Relaxed structures: SnSSe

The amount of Ta in strained SnSSe was varied, by putting it in place of one Sn atom in cells of 24 and 12 atoms. In each cell the atoms and the lattice normal to the strained plane relaxed.

SnSSe (P-3m1), under -0.8% of biaxial strain in the (0001) plane (on the ordered crystal's own axes), relaxed in PBE+D3(BJ) (GPAW):
{"group": "P-3m1", "cell": {"a": 3.725, "c": 11.86}, "sites": [["S", "2d", "1/3", "2/3", 0.1161], ["Se", "2d", "1/3", "2/3", 0.6238], ["Sn", "2c", 0, 0, 0.2394]]}

Ta substituting for Sn in SnSSe (P-3m1), under -0.8% of biaxial strain in the (0001) plane (on the ordered crystal's own axes), 12.5% Ta, spin-polarized, relaxed in PBE+D3(BJ) (GPAW):
{"group": "P3m1", "cell": {"a": 7.45, "c": 11.834}, "sites": [["S", "1b", "1/3", "2/3", 0.8829], ["S", "1c", "2/3", "1/3", 0.1156], ["S", "3d", 0.1668, 0.3336, 0.1159], ["S", "3d", 0.3244, 0.1622, 0.881], ["Se", "1b", "1/3", "2/3", 0.3769], ["Se", "1c", "2/3", "1/3", 0.6209], ["Se", "3d", 0.1527, 0.3053, 0.6277], ["Se", "3d", 0.3338, 0.1669, 0.3763], ["Sn", "1a", 0, 0, 0.2394], ["Sn", "3d", 0.0002, 0.5001, 0.2395], ["Sn", "3d", 0.008, 0.504, 0.7524], ["Ta", "1a", 0, 0, 0.7858]]}

Ta substituting for Sn in SnSSe (P-3m1), under -0.8% of biaxial strain in the (0001) plane (on the ordered crystal's own axes), 25% Ta, spin-polarized, relaxed in PBE+D3(BJ) (GPAW):
12
Lattice="1.8625 -3.226 0 1.8625 3.226 0 0 0 23.3904" pbc="T T T"
S 1.863 1.075 1.425
Sn 0 0 2.886
Se 1.863 -1.075 4.508
Se 1.863 1.075 7.346
Ta 0 0 8.914
S 1.863 -1.075 10.249
S 1.863 1.075 12.948
Sn 0 0 14.41
Se 1.863 -1.075 16.032
Se 1.863 1.075 18.972
Sn 0 0 20.594
S 1.863 -1.075 22.057
